Relaxed structures: Mg2YNi

Films of Mg2YNi were cut with (001), (010) or (110) faces. Each has the bulk's composition, and bare surfaces. Indices refer to the conventional cell of the ordered crystal (Cmcm). The in-plane lattice was held at the bulk's, and all atoms relaxed.

Mg2YNi (Cmcm), relaxed in PBEsol:
{"group": "Cmcm", "cell": {"a": 3.988, "b": 9.852, "c": 8.207}, "sites": [["Mg", "8f", 0, 0.3492, 0.5558], ["Ni", "4c", 0, 0.2356, 0.25], ["Y", "4c", 0, 0.0621, 0.75]]}

The (001) surface of Mg2YNi (Cmcm), 12.3 Å film, relaxed in r2SCAN:
12
Lattice="4.0434 0 0 -2.0217 4.9731 0 0 0 24.392" pbc="T T F"
Mg 0 3.372 6.553
Ni 2.022 2.669 8.05
Y 0 0.605 8.157
Mg 0 3.473 9.701
Mg 2.022 1.548 10.601
Ni 0 2.346 12.196
Y 2.022 4.408 12.196
Mg 2.022 1.548 13.791
Mg 0 3.473 14.691
Y 0 0.605 16.235
Ni 2.022 2.669 16.342
Mg 0 3.372 17.839

The (001) surface of Mg2YNi (Cmcm), 12.3 Å film, relaxed in PBEsol:
12
Lattice="3.9877 0 0 -1.9939 4.9261 0 0 0 24.392" pbc="T T F"
Mg 0 3.353 6.548
Ni 1.994 2.636 8.063
Y 0 0.606 8.164
Mg 0 3.451 9.706
Mg 1.994 1.515 10.604
Ni 0 2.327 12.196
Y 1.994 4.354 12.196
Mg 1.994 1.515 13.788
Mg 0 3.451 14.686
Y 0 0.606 16.228
Ni 1.994 2.636 16.329
Mg 0 3.353 17.844

The (010) surface of Mg2YNi (Cmcm), 9.9 Å film, relaxed in r2SCAN:
16
Lattice="8.2167 0 0 0 4.0434 0 0 0 21.6269" pbc="T T F"
Y 2.054 0 6.508
Mg 4.654 2.022 7.298
Mg 7.671 2.022 7.298
Ni 2.054 2.022 8.246
Ni 6.163 0 8.275
Mg 0.458 0 9.275
Mg 3.65 0 9.275
Y 6.163 2.022 10.193
Y 2.054 2.022 11.434
Mg 4.567 0 12.352
Mg 7.758 0 12.352
Ni 2.054 0 13.352
Ni 6.163 2.022 13.381
Mg 0.545 2.022 14.329
Mg 3.563 2.022 14.329
Y 6.163 0 15.119

The (010) surface of Mg2YNi (Cmcm), 9.9 Å film, relaxed in PBEsol:
16
Lattice="8.2067 0 0 0 3.9877 0 0 0 21.6269" pbc="T T F"
Y 2.052 0 6.561
Mg 4.65 1.994 7.305
Mg 7.66 1.994 7.305
Ni 6.155 0 8.306
Ni 2.052 1.994 8.298
Mg 0.452 0 9.303
Mg 3.651 0 9.303
Y 6.155 1.994 10.196
Y 2.052 1.994 11.431
Mg 4.556 0 12.324
Mg 7.754 0 12.324
Ni 2.052 0 13.321
Ni 6.155 1.994 13.329
Mg 0.546 1.994 14.322
Mg 3.557 1.994 14.322
Y 6.155 0 15.066

The (110) surface of Mg2YNi (Cmcm), 11.1 Å film, relaxed in r2SCAN:
24
Lattice="8.2167 0 0 0 5.3683 0 0 0 22.9755" pbc="T T F"
Mg 4.462 4.596 6.427
Mg 7.863 4.596 6.427
Ni 2.054 3.855 7.109
Y 6.163 1.982 7.653
Y 2.054 1.037 7.918
Ni 6.163 4.677 8.436
Mg 0.446 3.701 9.09
Mg 3.662 3.701 9.09
Mg 4.568 0.881 10.212
Mg 7.757 0.881 10.212
Ni 2.054 5.233 10.57
Y 6.163 3.592 11.245
Y 2.054 2.456 11.73
Ni 6.163 0.815 12.405
Mg 0.46 5.167 12.763
Mg 3.648 5.167 12.763
Mg 4.555 2.346 13.885
Mg 7.77 2.346 13.885
Ni 2.054 1.37 14.54
Y 6.163 5.011 15.058
Y 2.054 4.066 15.322
Ni 6.163 2.192 15.866
Mg 0.353 1.451 16.549
Mg 3.755 1.451 16.549

The (110) surface of Mg2YNi (Cmcm), 11.1 Å film, relaxed in PBEsol:
24
Lattice="8.2067 0 0 0 5.3143 0 0 0 22.9755" pbc="T T F"
Mg 4.458 4.571 6.475
Mg 7.852 4.571 6.475
Ni 2.052 3.807 7.166
Y 6.155 1.985 7.705
Y 2.052 1.026 7.97
Ni 6.155 4.643 8.497
Mg 0.441 3.659 9.131
Mg 3.662 3.659 9.131
Mg 4.564 0.887 10.226
Mg 7.746 0.887 10.226
Ni 2.052 5.197 10.574
Y 6.155 3.562 11.244
Y 2.052 2.425 11.732
Ni 6.155 0.79 12.402
Mg 0.461 5.1 12.75
Mg 3.643 5.1 12.75
Mg 4.544 2.328 13.845
Mg 7.766 2.328 13.845
Ni 2.052 1.344 14.478
Y 6.155 4.961 15.005
Y 2.052 4.002 15.27
Ni 6.155 2.18 15.809
Mg 0.355 1.416 16.501
Mg 3.749 1.416 16.501
